Relaxed structures: TaNb2BiO10

In TaNb2BiO10, one Nb atom in 4 (site 1 of 2) was replaced by Mo, Sn or Hf. All runs used one cell of 28 atoms, in which the atoms and the lattice relaxed.

Mo substituting for Nb (site 1 of 2) in TaNb2BiO10 (Amm2), 1 in 4, spin-polarized, relaxed in PBE:
28
Lattice="0 -7.3573 0.1371 7.2282 0 0 0 -0.1831 9.6096" pbc="T T T"
O 7.226 -7.011 0.148
O 3.612 -3.387 0.198
O 1.82 -0.524 1.613
O 5.404 -0.524 1.613
Mo 7.226 -0.153 1.832
O 1.562 -3.916 2.029
Ta 3.612 -3.899 2.016
O 5.662 -3.916 2.029
O 3.612 -5.588 2.752
Bi 3.612 -0.38 2.832
O 7.226 -6.098 2.954
Nb 7.226 -3.615 2.975
O 7.226 -1.731 3.002
O 3.612 -2.537 3.291
O 7.226 -3.958 4.836
O 3.612 -7.358 5.088
O 1.963 -3.546 6.563
O 5.261 -3.546 6.563
Nb 7.226 -3.734 6.782
O 1.583 -7.316 6.917
Ta 3.612 -7.303 6.936
O 5.641 -7.316 6.917
Bi 3.612 -3.579 7.734
O 7.226 -5.225 7.777
O 7.226 -2.038 7.791
Nb 7.226 -7.481 7.855
O 3.612 -5.686 7.9
O 3.612 -1.475 7.902

Sn substituting for Nb (site 1 of 2) in TaNb2BiO10 (Amm2), 1 in 4, spin-polarized, relaxed in PBE:
28
Lattice="0 -7.3336 0 7.3137 0 0 0 0 9.7045" pbc="T T T"
O 3.657 -3.667 0.116
O 2.048 0 1.677
O 5.266 0 1.677
Sn 0 0 1.886
Ta 3.657 -3.667 1.995
O 1.653 -3.667 2.055
O 5.661 -3.667 2.055
O 0 -5.616 2.877
O 0 -1.718 2.877
Bi 3.657 0 2.889
O 3.657 -5.22 3.046
Nb 0 -3.667 2.982
O 3.657 -2.114 3.046
O 0 -3.667 4.873
O 3.657 0 4.961
O 1.999 -3.667 6.59
O 5.315 -3.667 6.59
Nb 0 -3.667 6.8
O 1.637 0 6.838
Ta 3.657 0 6.846
O 5.676 0 6.838
O 0 -5.272 7.741
Bi 3.657 -3.667 7.739
O 0 -2.061 7.741
Nb 0 0 7.752
O 3.657 -5.772 7.889
O 3.657 -1.561 7.889
O 0 0 9.597

Hf substituting for Nb (site 1 of 2) in TaNb2BiO10 (Amm2), 1 in 4, spin-polarized, relaxed in PBE:
28
Lattice="0 -7.3411 0 7.3592 0 0 0 0 9.7542" pbc="T T T"
O 3.68 -3.671 0.135
Hf 0 0 1.809
O 2.043 0 1.81
O 5.316 0 1.81
Ta 3.68 -3.671 2.017
O 1.676 -3.671 2.106
O 5.683 -3.671 2.106
O 0 -5.61 2.797
O 0 -1.731 2.797
Nb 0 -3.671 3.002
Bi 3.68 0 2.952
O 3.68 -5.23 3.061
O 3.68 -2.111 3.061
O 0 -3.671 4.891
O 3.68 0 5.006
O 2.009 -3.671 6.656
O 5.35 -3.671 6.656
Nb 0 -3.671 6.822
O 1.659 0 6.845
O 5.7 0 6.845
Ta 3.68 0 6.897
O 0 -5.284 7.745
O 0 -2.057 7.745
Nb 0 0 7.726
Bi 3.68 -3.671 7.793
O 3.68 -5.784 7.948
O 3.68 -1.557 7.948
O 0 0 9.576
